Relaxed structures: BiTe3

In BiTe3, every Te atom was replaced by S or Se. Each began in the structure of BiTe3, and the atoms and the lattice relaxed within its symmetry.

BiTe3 (R3m), unstable to distortion according to a learned potential, relaxed in PBEsol (VASP):
{"group": "R3m", "cell": {"a": 4.181, "c": 24.945}, "sites": [["Bi", "3a", 0, 0, 0.3927], ["Te", "3a", 0, 0, 0.2236], ["Te", "3a", 0, 0, 0.8054], ["Te", "3a", 0, 0, 0.9768]]}

BiS3 (R3m), unstable to distortion according to a learned potential, relaxed in PBEsol (VASP):
{"group": "R3m", "cell": {"a": 4.067, "c": 20.508}, "sites": [["Bi", "3a", 0, 0, 0.6026], ["S", "3a", 0, 0, 0.0021], ["S", "3a", 0, 0, 0.1774], ["S", "3a", 0, 0, 0.8193]]}

BiSe3 (R3m), unstable to distortion according to a learned potential, relaxed in PBEsol (VASP):
{"group": "R3m", "cell": {"a": 3.912, "c": 22.396}, "sites": [["Bi", "3a", 0, 0, 0.3928], ["Se", "3a", 0, 0, 0.2235], ["Se", "3a", 0, 0, 0.8086], ["Se", "3a", 0, 0, 0.9736]]}
